Relaxed structures: ZnTe

Films of ZnTe with (10-10) faces were cut to different thicknesses. Each has the bulk's composition, and bare surfaces. The in-plane lattice was held at the bulk's, and all atoms relaxed.

The (10-10) surface of ZnTe (P63mc), 11.1 Å film, relaxed in PBEsol (VASP):
12
Lattice="4.2804 0 0 0 7.0468 0 0 0 21.653" pbc="T T F"
Te 2.14 4.341 6.264
Zn 2.14 6.706 7.128
Zn 0 3.695 7.626
Te 0 0.979 7.763
Te 0 4.474 10.158
Zn 0 0.065 10.262
Zn 2.14 3.589 11.391
Te 2.14 0.95 11.495
Te 2.14 4.502 13.89
Zn 2.14 0.172 14.027
Zn 0 3.183 14.525
Te 0 0.818 15.389
